Relaxed structures: Hf3PtSe8

One point defect at a time was put into Hf3PtSe8: Se vacancy (site 3 of 4); Hf vacancy (site 1 of 2); H interstitial. The perfect cell has 36 atoms. Its lattice was held, and the atoms relaxed.

Hf3PtSe8 (C2/m), relaxed in r2SCAN+D3(BJ):
{"group": "C2/m", "cell": {"a": 13.979, "b": 3.742, "c": 12.625, "beta": 116.99}, "sites": [["Hf", "2d", 0, 0.5, 0.5], ["Hf", "4i", 0.0102, 0, 0.2471], ["Pt", "2b", 0, 0.5, 0], ["Se", "4i", 0.1158, 0, 0.9844], ["Se", "4i", 0.1176, 0.5, 0.7347], ["Se", "4i", 0.1287, 0, 0.4839], ["Se", "4i", 0.1335, 0.5, 0.2221]]}

Hf3PtSe8 (C2/m), relaxed in rVV10:
{"group": "C2/m", "cell": {"a": 14.011, "b": 3.797, "c": 12.789, "beta": 117.53}, "sites": [["Hf", "2d", 0, 0.5, 0.5], ["Hf", "4i", 0.0117, 0, 0.2476], ["Pt", "2b", 0, 0.5, 0], ["Se", "4i", 0.1189, 0.5, 0.7362], ["Se", "4i", 0.1189, 0, 0.9848], ["Se", "4i", 0.1315, 0, 0.4866], ["Se", "4i", 0.1381, 0.5, 0.2258]]}

A neutral Se vacancy (site 3 of 4) in Hf3PtSe8 (C2/m), 36-atom cell, spin-polarized, relaxed in r2SCAN+D3(BJ):
35
Lattice="6.9893 -5.6135 0.0064 -6.9893 -5.6135 -0.0064 -1.2488 5.6135 -11.2504" pbc="T T T"
Se -3.202 -1.872 -11.222
Pt -1.257 0.002 -11.235
Se 3.788 0.001 -11.215
Pt -1.257 3.74 -11.235
Se -2.981 1.871 -11.115
Se 0.722 1.871 -11.14
Se -0.772 -3.742 -8.79
Hf -2.63 -1.888 -8.75
Se -0.733 -0.038 -8.733
Hf 4.359 0.016 -8.744
Se -0.733 3.781 -8.733
Hf -2.535 1.871 -8.569
Se -4.469 -3.742 -8.228
Se 2.515 -1.897 -8.166
Se -4.474 0.026 -8.172
Se -2.086 -5.486 -5.896
Se -2.086 -1.999 -5.896
Se 4.739 -3.742 -5.815
Hf 3.179 -1.637 -5.669
Hf -3.81 -0.234 -5.676
Hf -4.161 -3.742 -5.595
Se -5.922 -1.808 -5.426
Se 1.067 -0.063 -5.419
Se 3.095 -5.506 -3.072
Se 3.095 -1.979 -3.072
Se -3.803 -3.742 -2.972
Hf 1.299 -7.474 -2.67
Hf 1.299 -0.011 -2.67
Se -0.569 -9.356 -2.528
Se -0.55 -5.585 -2.493
Se -0.55 -1.9 -2.493
Hf 1.3 -3.742 -2.258
Se 1.706 -7.482 -0.112
Se -5.283 -5.616 -0.119
Pt -0.113 -9.356 -0.012

A neutral Se vacancy (site 3 of 4) in Hf3PtSe8 (C2/m), 36-atom cell, spin-polarized, relaxed in rVV10:
35
Lattice="7.0051 -5.696 -0.0453 -7.0051 -5.696 0.0453 -1.1684 5.696 -11.3336" pbc="T T T"
Se -3.195 -1.889 -11.304
Pt -1.175 0.001 -11.32
Se 3.811 -0.009 -11.349
Pt -1.175 3.797 -11.32
Se -2.943 1.899 -11.199
Se 0.864 1.899 -11.237
Hf 4.45 0.019 -8.859
Se -0.668 -3.797 -8.818
Hf -2.555 -1.918 -8.813
Se -0.623 -0.042 -8.765
Se -0.623 3.839 -8.765
Hf -2.447 1.899 -8.63
Se -4.414 -3.797 -8.268
Se 2.578 -1.928 -8.272
Se -4.427 0.03 -8.227
Se -2.01 -5.56 -5.895
Se 4.823 -3.797 -5.874
Se -2.01 -2.034 -5.895
Hf 3.245 -1.655 -5.745
Hf -3.76 -0.243 -5.7
Hf -4.139 -3.797 -5.589
Se -5.914 -1.836 -5.451
Se 1.091 -0.063 -5.496
Se 3.118 -5.586 -3.114
Se 3.118 -2.009 -3.114
Se -3.791 -3.797 -2.937
Hf 1.292 -7.582 -2.69
Hf 1.292 -0.013 -2.69
Se -0.604 -9.493 -2.578
Se -0.584 -5.667 -2.551
Se -0.584 -1.928 -2.551
Hf 1.301 -3.797 -2.301
Se 1.757 -7.588 -0.112
Se -5.248 -5.703 -0.066
Pt -0.126 -9.493 -0.006

A neutral Hf vacancy (site 1 of 2) in Hf3PtSe8 (C2/m), 36-atom cell, relaxed in r2SCAN+D3(BJ):
35
Lattice="6.9893 -5.6135 0.0064 -6.9893 -5.6135 -0.0064 -1.2488 5.6135 -11.2504" pbc="T T T"
Pt -1.25 -3.742 -11.173
Pt -1.36 -0.029 -11.192
Pt -1.36 3.771 -11.192
Se -3.028 1.871 -11.021
Se -2.943 -1.919 -10.917
Se 4.047 0.048 -10.911
Se -0.577 0.059 -8.763
Se -0.577 3.684 -8.763
Se -0.575 -3.742 -8.684
Hf -2.478 1.871 -8.458
Hf -2.395 -5.656 -8.289
Se -4.305 -3.742 -8.268
Hf -2.395 -1.829 -8.289
Se 2.649 -1.834 -8.233
Se -4.34 -0.037 -8.239
Se 4.759 -3.742 -5.752
Se -2.221 -5.629 -5.683
Se -2.221 -1.856 -5.683
Hf 2.815 -5.54 -5.576
Hf -4.1 -3.742 -5.597
Hf 2.815 -1.945 -5.576
Se 0.99 -3.742 -5.524
Se -6.005 -1.886 -5.418
Se 0.985 0.014 -5.411
Se 3.11 -5.585 -2.897
Se -3.79 -3.742 -2.95
Se 3.11 -1.899 -2.897
Hf 1.329 -7.498 -2.771
Hf 1.329 0.014 -2.771
Se -0.577 -9.356 -2.422
Se -0.557 -5.579 -2.367
Se -0.557 -1.906 -2.367
Se 1.209 -3.742 -2.247
Se 1.667 -7.44 -0.142
Se -5.322 -5.659 -0.149

A neutral Hf vacancy (site 1 of 2) in Hf3PtSe8 (C2/m), 36-atom cell, relaxed in rVV10:
35
Lattice="7.0051 -5.696 -0.0453 -7.0051 -5.696 0.0453 -1.1684 5.696 -11.3336" pbc="T T T"
Pt -1.3 -0.029 -11.271
Pt -1.3 3.827 -11.271
Pt -1.17 -3.797 -11.249
Se -3.013 1.899 -11.102
Se -2.932 -1.97 -10.978
Se 4.073 0.071 -11.023
Se -0.47 0.062 -8.795
Se -0.47 3.735 -8.795
Se -0.468 -3.797 -8.701
Hf -2.4 1.899 -8.524
Hf -2.317 -5.747 -8.341
Se -4.274 -3.797 -8.327
Se 2.706 -1.862 -8.335
Hf -2.317 -1.848 -8.341
Se -4.299 -0.037 -8.29
Se 4.845 -3.797 -5.814
Se -2.153 -5.706 -5.693
Se -2.153 -1.888 -5.693
Hf 2.875 -5.621 -5.646
Hf -4.065 -3.797 -5.621
Se 1.018 -3.797 -5.602
Hf 2.875 -1.973 -5.646
Se 1.012 0.012 -5.489
Se -5.993 -1.91 -5.444
Se 3.173 -5.681 -2.926
Se -3.757 -3.797 -2.933
Se 3.173 -1.913 -2.926
Hf 1.348 -7.613 -2.803
Hf 1.348 0.019 -2.803
Se -0.592 -9.493 -2.48
Se -0.594 -5.689 -2.417
Se -0.594 -1.906 -2.417
Se 1.213 -3.797 -2.276
Se 1.707 -7.544 -0.142
Se -5.298 -5.747 -0.097

A neutral H interstitial in Hf3PtSe8 (C2/m), 36-atom cell, relaxed in r2SCAN+D3(BJ):
37
Lattice="6.9893 -5.6135 0.0064 -6.9893 -5.6135 -0.0064 -1.2488 5.6135 -11.2504" pbc="T T T"
Se -2.905 -1.918 -11.07
Se 4.163 0.095 -11.11
Se -3.305 1.487 -11.039
Se -0.707 3.719 -8.867
Se -0.695 0.024 -8.758
Se -0.634 -3.724 -8.75
Hf -2.507 -5.614 -8.482
Hf -2.524 -1.874 -8.426
Hf -2.597 1.849 -8.413
Se -4.405 -3.736 -8.261
Se 2.569 -1.841 -8.261
Se -4.442 -0.037 -8.215
Se -2.187 -5.597 -5.824
Se 4.792 -3.715 -5.824
Se -2.185 -1.849 -5.798
Hf 2.885 -5.593 -5.567
Hf -4.085 -3.727 -5.614
Hf 2.877 -1.823 -5.599
Se 1.018 -3.714 -5.423
Se -5.972 -1.846 -5.424
Se 1.029 0.041 -5.393
Se 3.231 -5.557 -2.971
Se -3.735 -3.672 -2.997
Se 3.242 -1.847 -2.977
Hf 1.346 -7.432 -2.749
Hf -5.61 -5.558 -2.676
Hf 1.309 -3.67 -2.731
Se -0.519 -1.776 -2.579
Se -0.493 -9.313 -2.508
Se -0.54 -5.576 -2.518
Se 1.797 -7.37 -0.154
Se 1.693 -3.732 -0.16
H -1.26 -2.788 -0.211
Se -5.008 -5.445 -0.138
Pt 0.149 -1.714 -0.127
Pt 0.142 -9.294 -0.013
Pt -0.027 -5.618 -0.008

A neutral H interstitial in Hf3PtSe8 (C2/m), 36-atom cell, relaxed in rVV10:
37
Lattice="7.0051 -5.696 -0.0453 -7.0051 -5.696 0.0453 -1.1684 5.696 -11.3336" pbc="T T T"
Se 4.227 0.097 -11.242
Se -2.851 -1.942 -11.14
Se -3.246 1.518 -11.105
Se -0.616 3.765 -8.915
Se -0.538 -3.783 -8.786
Se -0.6 0.022 -8.797
Hf -2.441 -5.708 -8.521
Hf -2.461 -1.908 -8.451
Se 2.621 -1.872 -8.363
Hf -2.536 1.866 -8.418
Se -4.369 -3.791 -8.319
Se -4.407 -0.04 -8.262
Se 4.87 -3.77 -5.863
Se -2.128 -5.679 -5.83
Se -2.125 -1.878 -5.796
Hf 2.911 -1.845 -5.658
Hf 2.913 -5.678 -5.616
Hf -4.066 -3.783 -5.629
Se 1.033 -3.768 -5.502
Se -5.975 -1.873 -5.454
Se 1.041 0.043 -5.48
Se 3.272 -5.638 -2.999
Se -3.713 -3.724 -2.984
Se 3.285 -1.871 -3.011
Hf 1.346 -7.54 -2.768
Hf 1.312 -3.716 -2.749
Se -0.542 -1.797 -2.658
Se -0.517 -9.45 -2.575
Se -0.562 -5.653 -2.588
Hf -5.618 -5.636 -2.65
Se 1.863 -7.482 -0.162
Se 1.761 -3.782 -0.166
H -1.278 -2.819 -0.226
Pt 0.161 -1.74 -0.155
Se -4.96 -5.529 -0.094
Pt 0.156 -9.431 -0.025
Pt -0.007 -5.699 -0.025
